Relaxed structures: AlBN2

In AlBN2, every Al atom was replaced by Sc, In or Sb. Each began in the structure of AlBN2, and the atoms and the lattice relaxed within its symmetry.

ScBN2 (P21/m), unstable to distortion according to a learned potential, relaxed in rev-vdW-DF2 (VASP):
{"group": "P2_1/m", "cell": {"a": 5.295, "b": 2.638, "c": 5.707, "beta": 94.74}, "sites": [["B", "2e", 0.2529, 0.25, 0.7424], ["N", "2e", 0.0059, 0.25, 0.5876], ["N", "2e", 0.3938, 0.75, 0.7675], ["Sc", "2e", 0.2697, 0.75, 0.1389]]}

SbBN2 (P21/m), unstable to distortion according to a learned potential, relaxed in rev-vdW-DF2 (VASP):
{"group": "P2_1/m", "cell": {"a": 7.544, "b": 2.617, "c": 7.972, "beta": 113.48}, "sites": [["B", "2e", 0.2149, 0.75, 0.6759], ["N", "2e", 0.2082, 0.25, 0.68], ["N", "2e", 0.4825, 0.25, 0.4452], ["Sb", "2e", 0.2142, 0.25, 0.1622]]}
